Relaxed structures: YTaO4

In YTaO4, one Y atom in 8 was replaced by K, Mo or Bi. All runs used one cell of 48 atoms, in which the atoms and the lattice relaxed.

YTaO4 (C2/c), relaxed in SG4 (VASP):
{"group": "C2/c", "cell": {"a": 6.93, "b": 10.906, "c": 5.04, "beta": 130.36}, "sites": [["O", "8f", 0.1571, 0.2894, 0.6593], ["O", "8f", 0.2426, 0.4694, 0.2176], ["Ta", "4e", 0, 0.4003, 0.75], ["Y", "4e", 0, 0.1325, 0.25]]}

YTaO4 (C2/c), relaxed in r2SCANh (our DFT code):
{"group": "C2/c", "cell": {"a": 6.974, "b": 10.94, "c": 5.049, "beta": 130.6}, "sites": [["O", "8f", 0.1574, 0.2904, 0.6609], ["O", "8f", 0.2419, 0.4686, 0.2121], ["Ta", "4e", 0, 0.3985, 0.75], ["Y", "4e", 0, 0.1317, 0.25]]}

K substituting for Y in YTaO4 (C2/c), 1 in 8, spin-polarized, relaxed in HSE06 (our DFT code):
{"group": "C2", "cell": {"a": 15.882, "b": 10.997, "c": 7.692, "beta": 115.81}, "sites": [["K", "2a", 0, 0.8225, 0], ["O", "4c", 0.0026, 0.7175, 0.3133], ["O", "4c", 0.0078, 0.2157, 0.2407], ["O", "4c", 0.0182, 0.4796, 0.3185], ["O", "4c", 0.023, 0.973, 0.7502], ["O", "4c", 0.0989, 0.3896, 0.0491], ["O", "4c", 0.1186, 0.1565, 0.6325], ["O", "4c", 0.1187, 0.8979, 0.5649], ["O", "4c", 0.1195, 0.1459, 0.0897], ["O", "4c", 0.1367, 0.6475, 0.1796], ["O", "4c", 0.1446, 0.3959, 0.6876], ["O", "4c", 0.1557, 0.6438, 0.6483], ["O", "4c", 0.1655, 0.9036, 0.2264], ["O", "4c", 0.2178, 0.4931, 0.4084], ["O", "4c", 0.2248, 0.234, 0.4823], ["O", "4c", 0.2251, 0.975, 0.9326], ["O", "4c", 0.2492, 0.7149, 0.0279], ["Ta", "2a", 0, 0.282, 0], ["Ta", "2b", 0, 0.8339, 0.5], ["Ta", "4c", 0.1097, 0.5953, 0.3905], ["Ta", "4c", 0.1239, 0.0815, 0.8601], ["Ta", "4c", 0.2444, 0.2893, 0.7324], ["Y", "2b", 0, 0.3156, 0.5], ["Y", "4c", 0.1267, 0.0595, 0.3728], ["Y", "4c", 0.1327, 0.551, 0.8869], ["Y", "4c", 0.2442, 0.3127, 0.232]]}

K substituting for Y in YTaO4 (C2/c), 1 in 8, spin-polarized, relaxed in PBEsol (our DFT code):
{"group": "C2", "cell": {"a": 15.625, "b": 10.954, "c": 7.701, "beta": 116.12}, "sites": [["K", "2a", 0, 0.8214, 0], ["O", "4c", 0.0021, 0.7053, 0.7147], ["O", "4c", 0.0056, 0.2207, 0.2382], ["O", "4c", 0.024, 0.9817, 0.7849], ["O", "4c", 0.0257, 0.4746, 0.319], ["O", "4c", 0.1002, 0.3987, 0.0543], ["O", "4c", 0.1057, 0.8939, 0.5591], ["O", "4c", 0.1201, 0.1583, 0.635], ["O", "4c", 0.1253, 0.1566, 0.1051], ["O", "4c", 0.1321, 0.6544, 0.1575], ["O", "4c", 0.1411, 0.6531, 0.6266], ["O", "4c", 0.1459, 0.3966, 0.697], ["O", "4c", 0.162, 0.908, 0.2109], ["O", "4c", 0.2265, 0.4765, 0.4295], ["O", "4c", 0.227, 0.979, 0.9282], ["O", "4c", 0.2396, 0.22, 0.5026], ["O", "4c", 0.2462, 0.72, 0.0155], ["Ta", "2a", 0, 0.288, 0], ["Ta", "2b", 0, 0.7936, 0.5], ["Ta", "4c", 0.1257, 0.0877, 0.8708], ["Ta", "4c", 0.1264, 0.586, 0.3832], ["Ta", "4c", 0.2484, 0.2877, 0.7443], ["Y", "2b", 0, 0.3189, 0.5], ["Y", "4c", 0.1246, 0.0569, 0.3737], ["Y", "4c", 0.1252, 0.5557, 0.8776], ["Y", "4c", 0.2474, 0.3178, 0.244]]}

K substituting for Y in YTaO4 (C2/c), 1 in 8, spin-polarized, relaxed in r2SCAN (our DFT code):
{"group": "C2", "cell": {"a": 15.921, "b": 10.985, "c": 7.685, "beta": 116.0}, "sites": [["K", "2a", 0, 0.8194, 0], ["O", "4c", 0.0012, 0.7117, 0.3077], ["O", "4c", 0.0086, 0.2163, 0.2397], ["O", "4c", 0.0186, 0.4755, 0.3167], ["O", "4c", 0.0235, 0.9727, 0.7623], ["O", "4c", 0.0991, 0.393, 0.0504], ["O", "4c", 0.1151, 0.8972, 0.5651], ["O", "4c", 0.118, 0.1573, 0.6347], ["O", "4c", 0.1229, 0.1494, 0.0932], ["O", "4c", 0.1352, 0.648, 0.1791], ["O", "4c", 0.1447, 0.3999, 0.683], ["O", "4c", 0.1536, 0.6471, 0.6452], ["O", "4c", 0.1638, 0.905, 0.2232], ["O", "4c", 0.2209, 0.4891, 0.4147], ["O", "4c", 0.2253, 0.2327, 0.4844], ["O", "4c", 0.2269, 0.9766, 0.9342], ["O", "4c", 0.2456, 0.7183, 0.0258], ["Ta", "2a", 0, 0.2851, 0], ["Ta", "2b", 0, 0.8232, 0.5], ["Ta", "4c", 0.113, 0.5881, 0.3928], ["Ta", "4c", 0.1239, 0.0802, 0.863], ["Ta", "4c", 0.2444, 0.2917, 0.7332], ["Y", "2b", 0, 0.3146, 0.5], ["Y", "4c", 0.1253, 0.0599, 0.3723], ["Y", "4c", 0.1301, 0.5548, 0.8856], ["Y", "4c", 0.2446, 0.3144, 0.2335]]}

K substituting for Y in YTaO4 (C2/c), 1 in 8, spin-polarized, relaxed in r2SCAN+D3(BJ)-ATM (our DFT code):
{"group": "C2", "cell": {"a": 15.896, "b": 10.949, "c": 7.67, "beta": 116.03}, "sites": [["K", "2a", 0, 0.8198, 0], ["O", "4c", 0.0008, 0.7123, 0.3076], ["O", "4c", 0.0084, 0.216, 0.24], ["O", "4c", 0.019, 0.4755, 0.3167], ["O", "4c", 0.0236, 0.9716, 0.7596], ["O", "4c", 0.099, 0.3935, 0.0504], ["O", "4c", 0.1161, 0.8974, 0.5646], ["O", "4c", 0.1181, 0.1571, 0.6345], ["O", "4c", 0.1225, 0.1493, 0.0932], ["O", "4c", 0.1349, 0.6487, 0.177], ["O", "4c", 0.1446, 0.3996, 0.6842], ["O", "4c", 0.1541, 0.6469, 0.6454], ["O", "4c", 0.1635, 0.9056, 0.2211], ["O", "4c", 0.2206, 0.4884, 0.4151], ["O", "4c", 0.226, 0.2323, 0.4856], ["O", "4c", 0.227, 0.9758, 0.9344], ["O", "4c", 0.2464, 0.7175, 0.0255], ["Ta", "2a", 0, 0.2851, 0], ["Ta", "2b", 0, 0.8253, 0.5], ["Ta", "4c", 0.1128, 0.5895, 0.3914], ["Ta", "4c", 0.1241, 0.08, 0.8632], ["Ta", "4c", 0.2446, 0.2917, 0.7344], ["Y", "2b", 0, 0.3147, 0.5], ["Y", "4c", 0.1254, 0.0597, 0.3724], ["Y", "4c", 0.1298, 0.5551, 0.885], ["Y", "4c", 0.2442, 0.3142, 0.2335]]}

Mo substituting for Y in YTaO4 (C2/c), 1 in 8, spin-polarized, relaxed in HSE06 (our DFT code):
{"group": "C2", "cell": {"a": 15.467, "b": 10.968, "c": 7.658, "beta": 116.24}, "sites": [["Mo", "2a", 0, 0.8504, 0], ["O", "4c", 0.0017, 0.7245, 0.7458], ["O", "4c", 0.0032, 0.2182, 0.2371], ["O", "4c", 0.0238, 0.9798, 0.8304], ["O", "4c", 0.0239, 0.4802, 0.319], ["O", "4c", 0.0994, 0.8982, 0.5572], ["O", "4c", 0.1011, 0.395, 0.057], ["O", "4c", 0.1214, 0.1556, 0.6375], ["O", "4c", 0.126, 0.6585, 0.6115], ["O", "4c", 0.1291, 0.1549, 0.1138], ["O", "4c", 0.133, 0.647, 0.1494], ["O", "4c", 0.1445, 0.8893, 0.1915], ["O", "4c", 0.1506, 0.3951, 0.6961], ["O", "4c", 0.225, 0.9776, 0.9326], ["O", "4c", 0.2269, 0.4758, 0.4405], ["O", "4c", 0.2447, 0.2178, 0.5083], ["O", "4c", 0.2495, 0.7175, 0.0141], ["Ta", "2a", 0, 0.2866, 0], ["Ta", "2b", 0, 0.7857, 0.5], ["Ta", "4c", 0.1262, 0.5874, 0.3764], ["Ta", "4c", 0.1267, 0.0892, 0.8767], ["Ta", "4c", 0.2491, 0.7846, 0.2504], ["Y", "2b", 0, 0.3219, 0.5], ["Y", "4c", 0.1238, 0.5563, 0.8763], ["Y", "4c", 0.1254, 0.0543, 0.376], ["Y", "4c", 0.2494, 0.821, 0.7489]]}

Mo substituting for Y in YTaO4 (C2/c), 1 in 8, spin-polarized, relaxed in PBEsol (our DFT code):
{"group": "C2", "cell": {"a": 15.428, "b": 10.907, "c": 7.638, "beta": 116.44}, "sites": [["Mo", "2a", 0, 0.8489, 0], ["O", "4c", 0.0016, 0.7251, 0.7485], ["O", "4c", 0.0035, 0.2173, 0.2385], ["O", "4c", 0.0234, 0.4787, 0.3189], ["O", "4c", 0.0245, 0.9777, 0.8336], ["O", "4c", 0.0994, 0.9005, 0.5574], ["O", "4c", 0.1014, 0.3965, 0.0572], ["O", "4c", 0.1212, 0.1571, 0.6354], ["O", "4c", 0.1258, 0.6594, 0.6127], ["O", "4c", 0.1294, 0.1556, 0.1149], ["O", "4c", 0.1327, 0.6473, 0.1485], ["O", "4c", 0.1434, 0.8901, 0.1926], ["O", "4c", 0.1504, 0.3975, 0.6958], ["O", "4c", 0.2256, 0.9756, 0.9332], ["O", "4c", 0.2274, 0.4735, 0.4412], ["O", "4c", 0.2446, 0.2166, 0.5066], ["O", "4c", 0.2493, 0.7168, 0.0134], ["Ta", "2a", 0, 0.2863, 0], ["Ta", "2b", 0, 0.7857, 0.5], ["Ta", "4c", 0.1265, 0.5871, 0.3771], ["Ta", "4c", 0.1268, 0.0894, 0.876], ["Ta", "4c", 0.2492, 0.785, 0.2511], ["Y", "2b", 0, 0.3217, 0.5], ["Y", "4c", 0.1238, 0.5566, 0.8765], ["Y", "4c", 0.125, 0.0545, 0.3752], ["Y", "4c", 0.2493, 0.8207, 0.7491]]}

Mo substituting for Y in YTaO4 (C2/c), 1 in 8, spin-polarized, relaxed in r2SCAN (our DFT code):
{"group": "C2", "cell": {"a": 15.511, "b": 10.974, "c": 7.657, "beta": 116.24}, "sites": [["Mo", "2a", 0, 0.8488, 0], ["O", "4c", 0.0027, 0.7248, 0.7467], ["O", "4c", 0.0041, 0.2183, 0.2371], ["O", "4c", 0.0237, 0.4793, 0.3185], ["O", "4c", 0.024, 0.979, 0.8304], ["O", "4c", 0.0994, 0.8989, 0.5574], ["O", "4c", 0.1013, 0.3958, 0.0575], ["O", "4c", 0.1204, 0.1558, 0.6371], ["O", "4c", 0.1266, 0.6584, 0.6113], ["O", "4c", 0.1301, 0.1548, 0.114], ["O", "4c", 0.1319, 0.6474, 0.1493], ["O", "4c", 0.1443, 0.89, 0.1919], ["O", "4c", 0.1505, 0.3961, 0.6956], ["O", "4c", 0.2253, 0.9768, 0.9331], ["O", "4c", 0.2272, 0.4749, 0.4408], ["O", "4c", 0.2438, 0.2177, 0.508], ["O", "4c", 0.2487, 0.7175, 0.0143], ["Ta", "2a", 0, 0.2877, 0], ["Ta", "2b", 0, 0.7865, 0.5], ["Ta", "4c", 0.1264, 0.5861, 0.3767], ["Ta", "4c", 0.1267, 0.0882, 0.8766], ["Ta", "4c", 0.2491, 0.7857, 0.2507], ["Y", "2b", 0, 0.3211, 0.5], ["Y", "4c", 0.1237, 0.5571, 0.8763], ["Y", "4c", 0.1251, 0.055, 0.3757], ["Y", "4c", 0.2493, 0.8202, 0.749]]}

Mo substituting for Y in YTaO4 (C2/c), 1 in 8, spin-polarized, relaxed in r2SCAN+D3(BJ)-ATM (our DFT code):
{"group": "C2", "cell": {"a": 15.49, "b": 10.941, "c": 7.642, "beta": 116.27}, "sites": [["Mo", "2a", 0, 0.8482, 0], ["O", "4c", 0.0026, 0.7248, 0.7471], ["O", "4c", 0.0041, 0.2181, 0.2373], ["O", "4c", 0.0236, 0.4789, 0.3181], ["O", "4c", 0.0239, 0.9784, 0.8301], ["O", "4c", 0.0994, 0.8995, 0.5579], ["O", "4c", 0.1014, 0.3963, 0.0579], ["O", "4c", 0.1204, 0.1561, 0.6369], ["O", "4c", 0.1264, 0.6586, 0.6114], ["O", "4c", 0.1301, 0.155, 0.114], ["O", "4c", 0.1318, 0.6476, 0.1491], ["O", "4c", 0.1443, 0.8904, 0.1918], ["O", "4c", 0.1504, 0.3968, 0.6952], ["O", "4c", 0.2254, 0.9763, 0.9336], ["O", "4c", 0.2273, 0.4743, 0.441], ["O", "4c", 0.2439, 0.2174, 0.5078], ["O", "4c", 0.2486, 0.7174, 0.0142], ["Ta", "2a", 0, 0.2879, 0], ["Ta", "2b", 0, 0.7866, 0.5], ["Ta", "4c", 0.1264, 0.5859, 0.3766], ["Ta", "4c", 0.1267, 0.088, 0.8764], ["Ta", "4c", 0.2492, 0.786, 0.2508], ["Y", "2b", 0, 0.3211, 0.5], ["Y", "4c", 0.1237, 0.5572, 0.8763], ["Y", "4c", 0.1251, 0.055, 0.3756], ["Y", "4c", 0.2493, 0.8201, 0.7491]]}

Mo substituting for Y in YTaO4 (C2/c), 1 in 8, spin-polarized, relaxed in r2SCANh (our DFT code):
{"group": "C2", "cell": {"a": 15.48, "b": 10.948, "c": 7.644, "beta": 116.22}, "sites": [["Mo", "2a", 0, 0.8488, 0], ["O", "4c", 0.0024, 0.7247, 0.7463], ["O", "4c", 0.0038, 0.2183, 0.2369], ["O", "4c", 0.0238, 0.4794, 0.3184], ["O", "4c", 0.0238, 0.9791, 0.8299], ["O", "4c", 0.0994, 0.8988, 0.5576], ["O", "4c", 0.1012, 0.3957, 0.0575], ["O", "4c", 0.1207, 0.1558, 0.6374], ["O", "4c", 0.1263, 0.6585, 0.6111], ["O", "4c", 0.1297, 0.1549, 0.1136], ["O", "4c", 0.1322, 0.6474, 0.1495], ["O", "4c", 0.1445, 0.8899, 0.1917], ["O", "4c", 0.1505, 0.3961, 0.6955], ["O", "4c", 0.2252, 0.9769, 0.9332], ["O", "4c", 0.2271, 0.4749, 0.4407], ["O", "4c", 0.2441, 0.2176, 0.5082], ["O", "4c", 0.2489, 0.7175, 0.0145], ["Ta", "2a", 0, 0.2877, 0], ["Ta", "2b", 0, 0.7864, 0.5], ["Ta", "4c", 0.1263, 0.5863, 0.3766], ["Ta", "4c", 0.1266, 0.0883, 0.8766], ["Ta", "4c", 0.2491, 0.7856, 0.2507], ["Y", "2b", 0, 0.3212, 0.5], ["Y", "4c", 0.1238, 0.557, 0.8763], ["Y", "4c", 0.1252, 0.0549, 0.3758], ["Y", "4c", 0.2493, 0.8203, 0.749]]}

Bi substituting for Y in YTaO4 (C2/c), 1 in 8, relaxed in HSE06 (our DFT code):
{"group": "C2", "cell": {"a": 15.555, "b": 10.996, "c": 7.724, "beta": 116.35}, "sites": [["Bi", "2a", 0, 0.8269, 0], ["O", "4c", 0.004, 0.2198, 0.2358], ["O", "4c", 0.0041, 0.7141, 0.7314], ["O", "4c", 0.024, 0.9815, 0.817], ["O", "4c", 0.0248, 0.4777, 0.3194], ["O", "4c", 0.1006, 0.8948, 0.5548], ["O", "4c", 0.1009, 0.3962, 0.0556], ["O", "4c", 0.1204, 0.1564, 0.6382], ["O", "4c", 0.1268, 0.6537, 0.1467], ["O", "4c", 0.1288, 0.1564, 0.1114], ["O", "4c", 0.1325, 0.6549, 0.6146], ["O", "4c", 0.1485, 0.3954, 0.695], ["O", "4c", 0.1527, 0.8988, 0.199], ["O", "4c", 0.2252, 0.9797, 0.9297], ["O", "4c", 0.2266, 0.4779, 0.4324], ["O", "4c", 0.2429, 0.2194, 0.5095], ["O", "4c", 0.2473, 0.7195, 0.0151], ["Ta", "2a", 0, 0.288, 0], ["Ta", "2b", 0, 0.7867, 0.5], ["Ta", "4c", 0.1259, 0.5858, 0.3779], ["Ta", "4c", 0.1262, 0.0899, 0.8762], ["Ta", "4c", 0.2489, 0.2863, 0.7472], ["Y", "2b", 0, 0.3205, 0.5], ["Y", "4c", 0.125, 0.5541, 0.8753], ["Y", "4c", 0.1255, 0.0566, 0.3767], ["Y", "4c", 0.2499, 0.32, 0.2501]]}

Bi substituting for Y in YTaO4 (C2/c), 1 in 8, relaxed in PBEsol (our DFT code):
{"group": "C2", "cell": {"a": 15.526, "b": 10.943, "c": 7.702, "beta": 116.52}, "sites": [["Bi", "2a", 0, 0.8245, 0], ["O", "4c", 0.0043, 0.2194, 0.237], ["O", "4c", 0.0045, 0.7134, 0.7328], ["O", "4c", 0.0237, 0.9801, 0.8145], ["O", "4c", 0.0244, 0.4761, 0.3189], ["O", "4c", 0.1011, 0.8963, 0.5548], ["O", "4c", 0.1013, 0.3979, 0.056], ["O", "4c", 0.1202, 0.1572, 0.6369], ["O", "4c", 0.1261, 0.6543, 0.1451], ["O", "4c", 0.1291, 0.1571, 0.1126], ["O", "4c", 0.1324, 0.6555, 0.6156], ["O", "4c", 0.1481, 0.3972, 0.6946], ["O", "4c", 0.1527, 0.9008, 0.1986], ["O", "4c", 0.2257, 0.9782, 0.9295], ["O", "4c", 0.2269, 0.4762, 0.4326], ["O", "4c", 0.243, 0.2186, 0.5087], ["O", "4c", 0.2466, 0.7191, 0.0137], ["Ta", "2a", 0, 0.2884, 0], ["Ta", "2b", 0, 0.7871, 0.5], ["Ta", "4c", 0.1259, 0.5854, 0.3781], ["Ta", "4c", 0.1262, 0.0896, 0.876], ["Ta", "4c", 0.2487, 0.2867, 0.7471], ["Y", "2b", 0, 0.3201, 0.5], ["Y", "4c", 0.1251, 0.5543, 0.8753], ["Y", "4c", 0.1255, 0.0569, 0.3765], ["Y", "4c", 0.2499, 0.3196, 0.25]]}

Bi substituting for Y in YTaO4 (C2/c), 1 in 8, relaxed in r2SCAN (our DFT code):
{"group": "C2", "cell": {"a": 15.611, "b": 11.006, "c": 7.716, "beta": 116.35}, "sites": [["Bi", "2a", 0, 0.8248, 0], ["O", "4c", 0.005, 0.22, 0.2361], ["O", "4c", 0.0051, 0.7143, 0.7316], ["O", "4c", 0.0239, 0.9808, 0.8154], ["O", "4c", 0.0245, 0.477, 0.3189], ["O", "4c", 0.1009, 0.8956, 0.5551], ["O", "4c", 0.101, 0.397, 0.0562], ["O", "4c", 0.1195, 0.1564, 0.6381], ["O", "4c", 0.1255, 0.6538, 0.1463], ["O", "4c", 0.1298, 0.1564, 0.1114], ["O", "4c", 0.1334, 0.6547, 0.6147], ["O", "4c", 0.1484, 0.3963, 0.6945], ["O", "4c", 0.1525, 0.8996, 0.1981], ["O", "4c", 0.2255, 0.9789, 0.93], ["O", "4c", 0.2268, 0.4773, 0.4328], ["O", "4c", 0.242, 0.2197, 0.5095], ["O", "4c", 0.2461, 0.7195, 0.0148], ["Ta", "2a", 0, 0.2893, 0], ["Ta", "2b", 0, 0.7883, 0.5], ["Ta", "4c", 0.1259, 0.5844, 0.3779], ["Ta", "4c", 0.1262, 0.0884, 0.876], ["Ta", "4c", 0.2489, 0.2877, 0.7473], ["Y", "2b", 0, 0.3196, 0.5], ["Y", "4c", 0.1251, 0.5549, 0.8754], ["Y", "4c", 0.1254, 0.0573, 0.3764], ["Y", "4c", 0.2498, 0.3192, 0.25]]}

Bi substituting for Y in YTaO4 (C2/c), 1 in 8, relaxed in SG4 (VASP):
{"group": "C2", "cell": {"a": 15.511, "b": 10.946, "c": 7.719, "beta": 116.55}, "sites": [["Bi", "2a", 0, 0.8252, 0], ["O", "4c", 0.0037, 0.2193, 0.2374], ["O", "4c", 0.0039, 0.7132, 0.7333], ["O", "4c", 0.0237, 0.9801, 0.8151], ["O", "4c", 0.0244, 0.476, 0.3193], ["O", "4c", 0.1011, 0.8963, 0.5543], ["O", "4c", 0.1013, 0.3979, 0.0556], ["O", "4c", 0.1207, 0.1573, 0.6365], ["O", "4c", 0.1267, 0.6544, 0.1448], ["O", "4c", 0.1285, 0.1572, 0.113], ["O", "4c", 0.1318, 0.6557, 0.616], ["O", "4c", 0.1481, 0.3972, 0.695], ["O", "4c", 0.1527, 0.9008, 0.1991], ["O", "4c", 0.2257, 0.9782, 0.9291], ["O", "4c", 0.2269, 0.4761, 0.4322], ["O", "4c", 0.2436, 0.2184, 0.5083], ["O", "4c", 0.2472, 0.7191, 0.0134], ["Ta", "2a", 0, 0.2875, 0], ["Ta", "2b", 0, 0.7861, 0.5], ["Ta", "4c", 0.126, 0.5863, 0.3781], ["Ta", "4c", 0.1262, 0.0905, 0.876], ["Ta", "4c", 0.2487, 0.2858, 0.747], ["Y", "2b", 0, 0.3206, 0.5], ["Y", "4c", 0.125, 0.5538, 0.8753], ["Y", "4c", 0.1255, 0.0564, 0.3767], ["Y", "4c", 0.2499, 0.3202, 0.25]]}

Bi substituting for Y in YTaO4 (C2/c), 1 in 8, relaxed in r2SCAN+D3(BJ)-ATM (our DFT code):
{"group": "C2", "cell": {"a": 15.586, "b": 10.972, "c": 7.703, "beta": 116.38}, "sites": [["Bi", "2a", 0, 0.8246, 0], ["O", "4c", 0.0049, 0.2198, 0.2362], ["O", "4c", 0.005, 0.7142, 0.7317], ["O", "4c", 0.0239, 0.9802, 0.8149], ["O", "4c", 0.0244, 0.4765, 0.3185], ["O", "4c", 0.101, 0.8961, 0.5554], ["O", "4c", 0.1011, 0.3975, 0.0565], ["O", "4c", 0.1196, 0.1566, 0.638], ["O", "4c", 0.1256, 0.6539, 0.1462], ["O", "4c", 0.1297, 0.1565, 0.1116], ["O", "4c", 0.1332, 0.655, 0.6148], ["O", "4c", 0.1483, 0.3968, 0.6941], ["O", "4c", 0.1524, 0.9001, 0.1977], ["O", "4c", 0.2256, 0.9784, 0.9302], ["O", "4c", 0.2268, 0.4767, 0.4332], ["O", "4c", 0.2422, 0.2194, 0.5095], ["O", "4c", 0.2461, 0.7194, 0.0146], ["Ta", "2a", 0, 0.2894, 0], ["Ta", "2b", 0, 0.7884, 0.5], ["Ta", "4c", 0.1259, 0.5843, 0.378], ["Ta", "4c", 0.1262, 0.0883, 0.876], ["Ta", "4c", 0.2489, 0.2878, 0.7473], ["Y", "2b", 0, 0.3196, 0.5], ["Y", "4c", 0.1251, 0.5549, 0.8754], ["Y", "4c", 0.1254, 0.0573, 0.3764], ["Y", "4c", 0.2498, 0.3192, 0.25]]}

Bi substituting for Y in YTaO4 (C2/c), 1 in 8, relaxed in r2SCANh (our DFT code):
{"group": "C2", "cell": {"a": 15.571, "b": 10.977, "c": 7.707, "beta": 116.33}, "sites": [["Bi", "2a", 0, 0.8257, 0], ["O", "4c", 0.0045, 0.2198, 0.2358], ["O", "4c", 0.0046, 0.7142, 0.7313], ["O", "4c", 0.024, 0.9808, 0.8161], ["O", "4c", 0.0247, 0.477, 0.3189], ["O", "4c", 0.1008, 0.8955, 0.5552], ["O", "4c", 0.1009, 0.3969, 0.0561], ["O", "4c", 0.1199, 0.1564, 0.6383], ["O", "4c", 0.1262, 0.6537, 0.1468], ["O", "4c", 0.1294, 0.1564, 0.1113], ["O", "4c", 0.1329, 0.6549, 0.6145], ["O", "4c", 0.1485, 0.3962, 0.6945], ["O", "4c", 0.1524, 0.8994, 0.1981], ["O", "4c", 0.2254, 0.979, 0.93], ["O", "4c", 0.2267, 0.4773, 0.433], ["O", "4c", 0.2424, 0.2195, 0.5097], ["O", "4c", 0.2466, 0.7195, 0.0151], ["Ta", "2a", 0, 0.289, 0], ["Ta", "2b", 0, 0.7879, 0.5], ["Ta", "4c", 0.1259, 0.5847, 0.3779], ["Ta", "4c", 0.1262, 0.0888, 0.8761], ["Ta", "4c", 0.2489, 0.2874, 0.7473], ["Y", "2b", 0, 0.3198, 0.5], ["Y", "4c", 0.125, 0.5547, 0.8754], ["Y", "4c", 0.1254, 0.0571, 0.3765], ["Y", "4c", 0.2499, 0.3194, 0.2501]]}
